Relaxed structures: NaCaP

In NaCaP, every Na atom was replaced by Li, K or Cs. Each began in the structure of NaCaP, and the atoms and the lattice relaxed within its symmetry.

NaCaP (P-62m), relaxed in optB88-vdW (SIESTA):
{"group": "P-62m", "cell": {"a": 7.399, "c": 4.31}, "sites": [["Ca", "3g", 0, 0.4139, 0.5], ["Na", "3f", 0, 0.756, 0], ["P", "1b", 0, 0, 0.5], ["P", "2c", "1/3", "2/3", 0]]}

LiCaP (P-62m), relaxed in r2SCAN (VASP):
{"group": "P-62m", "cell": {"a": 6.984, "c": 4.14}, "sites": [["Ca", "3g", 0, 0.4203, 0.5], ["Li", "3f", 0, 0.7618, 0], ["P", "1b", 0, 0, 0.5], ["P", "2c", "1/3", "2/3", 0]]}

LiCaP (P-62m), relaxed in optB88-vdW (SIESTA):
{"group": "P-62m", "cell": {"a": 6.983, "c": 4.147}, "sites": [["Ca", "3g", 0, 0.4209, 0.5], ["Li", "3f", 0, 0.7635, 0], ["P", "1b", 0, 0, 0.5], ["P", "2c", "1/3", "2/3", 0]]}

KCaP (P-62m), unstable to distortion according to a learned potential, relaxed in PBEsol (VASP):
{"group": "P-62m", "cell": {"a": 7.922, "c": 4.494}, "sites": [["Ca", "3g", 0, 0.4078, 0.5], ["K", "3f", 0, 0.7494, 0], ["P", "1b", 0, 0, 0.5], ["P", "2c", "1/3", "2/3", 0]]}

KCaP (P-62m), unstable to distortion according to a learned potential, relaxed in optB88-vdW (SIESTA):
{"group": "P-62m", "cell": {"a": 7.986, "c": 4.516}, "sites": [["Ca", "3g", 0, 0.4068, 0.5], ["K", "3f", 0, 0.7491, 0], ["P", "1b", 0, 0, 0.5], ["P", "2c", "1/3", "2/3", 0]]}

CsCaP (P-62m), unstable to distortion according to a learned potential, relaxed in PBEsol (VASP):
{"group": "P-62m", "cell": {"a": 8.504, "c": 4.515}, "sites": [["Ca", "3g", 0, 0.4201, 0.5], ["Cs", "3f", 0, 0.747, 0], ["P", "1b", 0, 0, 0.5], ["P", "2c", "1/3", "2/3", 0]]}

CsCaP (P-62m), unstable to distortion according to a learned potential, relaxed in optB88-vdW (SIESTA):
{"group": "P-62m", "cell": {"a": 8.632, "c": 4.545}, "sites": [["Ca", "3g", 0, 0.4157, 0.5], ["Cs", "3f", 0, 0.7441, 0], ["P", "1b", 0, 0, 0.5], ["P", "2c", "1/3", "2/3", 0]]}
